Relaxed structures: TlGaAlP3

Films of TlGaAlP3 with (010) faces were cut to different thicknesses. Each has the bulk's composition, and bare surfaces. Indices refer to the conventional cell of the ordered crystal (Imm2). On the tetragonal axes of the simpler crystal in which Al and Ga aren't told apart, (010) is of the type {100}. The in-plane lattice was held at the bulk's, and all atoms relaxed.

The (010) surface of TlGaAlP3 (Imm2), 4.0 Å film, relaxed in PBE (Quantum ESPRESSO):
12
Lattice="17.1853 0 0 0 4.0148 0 0 0 15.0096" pbc="T T F"
P 1.103 0 5.923
P 7.731 0 6.098
Tl 2.482 2.007 6.702
Ga 5.673 0 7.137
P 13.293 0 7.058
Al 8.385 2.007 7.179
Al 16.977 0 7.83
Ga 14.266 2.007 7.873
P 4.701 2.007 7.951
Tl 11.074 0 8.308
P 16.324 2.007 8.912
P 9.695 2.007 9.086

The (010) surface of TlGaAlP3 (Imm2), 6.0 Å film, relaxed in PBE (Quantum ESPRESSO):
18
Lattice="17.1853 0 0 0 4.0148 0 0 0 17.0193" pbc="T T F"
P 13.108 0 6.18
P 1.137 0 6.318
P 7.194 0 6.352
Tl 2.641 2.007 6.806
Ga 14.217 2.007 6.832
Al 8.312 2.007 6.902
Al 0.111 0 8.51
Ga 6.054 0 8.51
Tl 11.76 0 8.51
P 4.673 2.007 8.51
P 10.045 2.007 8.51
P 15.92 2.007 8.51
Al 8.312 2.007 10.117
Tl 2.641 2.007 10.214
Ga 14.217 2.007 10.187
P 1.137 0 10.701
P 7.194 0 10.667
P 13.108 0 10.839

The (010) surface of TlGaAlP3 (Imm2), 8.0 Å film, relaxed in PBE (Quantum ESPRESSO):
24
Lattice="17.1853 0 0 0 4.0148 0 0 0 19.0289" pbc="T T F"
P 13.18 0 6.186
P 1.065 0 6.307
P 7.22 0 6.315
Tl 2.52 2.007 6.925
Al 8.265 2.007 6.996
Ga 14.217 2.007 6.97
Ga 5.928 0 8.329
Tl 11.649 0 8.331
Al 0.027 0 8.444
P 4.592 2.007 8.465
P 9.985 2.007 8.582
P 15.872 2.007 8.652
P 1.393 0 10.447
P 7.279 0 10.377
P 13.184 0 10.564
Al 8.619 2.007 10.585
Tl 3.056 2.007 10.698
Ga 14.521 2.007 10.7
Al 16.858 0 12.033
Ga 5.625 0 12.059
Tl 11.112 0 12.104
P 9.657 2.007 12.722
P 15.813 2.007 12.714
P 4.587 2.007 12.843
